VTa2Si6 (Fmmm)

This crystal was modelled from VW2Si6 (Fmmm; itself made from WSi2 by substitution) by replacing W by Ta.

GPAW relaxed the cell in PBE, with GPAW's PBE PAW data sets, plane waves to 550 eV, Gaussian smearing of 0.1 eV. A copy was also relaxed with the machine-learned potential SevenNet-l3i5 and LAK (VASP).

Computing times, on virtual CPUs of a shared server
Method | k-points | One run
PBE (GPAW) | 9×9×9 | 2.6 min on 8 CPUs
LAK (VASP) | 9×9×9 | not given
SevenNet-l3i5 | n/a | under 1 s on 1 CPU
One run is the wall time to compute the 9-atom cell from scratch, at fixed geometry with those k-points, plus any analysis of its bands, orbitals and charges, which differs between methods.

The density of states is a broadened average over interpolated bands, and can be 20% or more from the value at the Fermi level itself.

Property | PBE | SevenNet-l3i5 | LAK
Formation energy (eV/atom) | −0.379 | −0.394 | −0.260
Volume per atom (Å³) | 14.26 | 14.13 | 14.13
Bulk modulus (GPa) | n/a | 233 | n/a
Density of states at E_F (states/eV per atom) | 0.34 | n/a | 0.31

It has no band gap in PBE, and the states at the Fermi level are mainly Ta d and V d.

At 0 K, SevenNet-l3i5 finds no imaginary vibration in a supercell of 72 atoms.

The crystal is orthorhombic (Fmmm). Its primitive cell in fractional coordinates:
a, b, c = 4.659, 4.659, 7.259 Å; α, β, γ = 99.01°, 80.99°, 59.19°
Si 0.3323 0.3323 0
Si 0.6677 0.6677 0
Si 0.6702 0.9968 0.3266
Si 0.0032 0.3298 0.3266
Si 0.9968 0.6702 0.6734
Si 0.3298 0.0032 0.6734
V 0 0 0
Ta 0.3329 0.6671 0.3343
Ta 0.6671 0.3329 0.6657